Relaxed structures: HfZrTi4N6

The amount of C in HfZrTi4N6 was varied, by putting it in place of one N atom (next to 1 Hf, 3 Ti and 2 Zr) in cells of 24 and 12 atoms. In each cell the atoms and the lattice relaxed.

C substituting for N (next to 1 Hf, 3 Ti and 2 Zr) in HfZrTi4N6 (C2/m), 8.33% C, relaxed in r2SCAN:
24
Lattice="0.0007 6.1798 -0.0012 -5.3564 3.0893 -0.0005 2.6763 -1.5461 7.5093" pbc="T T T"
Hf -2.678 4.634 0
Zr -5.352 6.183 0.003
Hf -2.685 7.725 0.007
Zr -5.351 9.265 0.003
N -1.803 3.092 1.335
N -1.804 6.177 1.333
N -4.44 4.635 1.355
C -4.45 7.724 1.355
Ti -0.891 1.543 2.578
Ti -3.584 3.068 2.557
Ti -0.866 4.637 2.559
Ti -3.583 6.203 2.559
N -0.007 0.003 3.758
N -2.671 1.543 3.764
N -0.007 3.085 3.756
N -2.674 4.633 3.773
Ti 0.882 1.543 4.932
Ti -1.782 3.081 4.936
Ti 0.889 4.633 4.929
Ti -1.783 6.185 4.95
N 1.762 0 6.137
N -0.869 1.549 6.174
N 1.757 3.088 6.152
N -0.87 4.628 6.169

C substituting for N (next to 1 Hf, 3 Ti and 2 Zr) in HfZrTi4N6 (C2/m), 8.33% C, relaxed in PBEsol:
24
Lattice="0.0007 6.1336 -0.0014 -5.3164 3.0661 0 2.6556 -1.5348 7.4645" pbc="T T T"
Zr -5.314 3.066 0.002
Hf -2.658 4.6 0
Zr -5.314 6.133 0.001
Hf -2.661 7.667 0.004
N -1.788 3.069 1.339
N -1.788 6.13 1.338
N -4.41 4.6 1.356
C -4.419 7.666 1.354
Ti -3.554 3.051 2.544
Ti -0.867 4.602 2.545
Ti -3.553 6.15 2.546
Ti -0.885 1.531 2.555
N -0.007 0.003 3.735
N -2.652 1.532 3.74
N -0.007 3.062 3.733
N -2.655 4.599 3.748
Ti 0.877 1.532 4.906
Ti -1.77 3.059 4.911
Ti 0.883 4.598 4.903
Ti -1.771 6.138 4.923
N 1.751 0 6.09
N -0.868 1.535 6.128
N 1.748 3.065 6.107
N -0.868 4.595 6.122

C substituting for N (next to 1 Hf, 3 Ti and 2 Zr) in HfZrTi4N6 (C2/m), 16.7% C, relaxed in r2SCAN:
12
Lattice="0 3.0962 0 5.3679 0 0.0022 -2.6854 -1.5481 -7.5256" pbc="T T T"
Hf -0.01 0 -7.512
Zr -2.682 1.548 -7.523
C -1.777 0 -6.165
N 0.876 1.548 -6.188
Ti 1.816 0 -4.954
Ti -0.917 1.548 -4.966
N 2.676 1.548 -3.753
N 0.009 0 -3.736
Ti 3.567 0 -2.583
Ti 0.905 1.548 -2.572
N 4.446 1.548 -1.374
N 1.816 0 -1.34

C substituting for N (next to 1 Hf, 3 Ti and 2 Zr) in HfZrTi4N6 (C2/m), 16.7% C, relaxed in PBEsol:
12
Lattice="0 3.0736 0 5.3274 0 0.0012 -2.6637 -1.5368 -7.4789" pbc="T T T"
Hf -0.005 0 -7.469
C -1.764 0 -6.121
N 0.874 1.537 -6.138
Ti 1.796 0 -4.925
Ti -0.902 1.537 -4.93
N 0.009 0 -3.717
N 2.657 1.537 -3.732
Ti 3.542 0 -2.566
Ti 0.897 1.537 -2.552
N 4.417 1.537 -1.374
N 1.798 0 -1.34
Zr 0.001 0 0
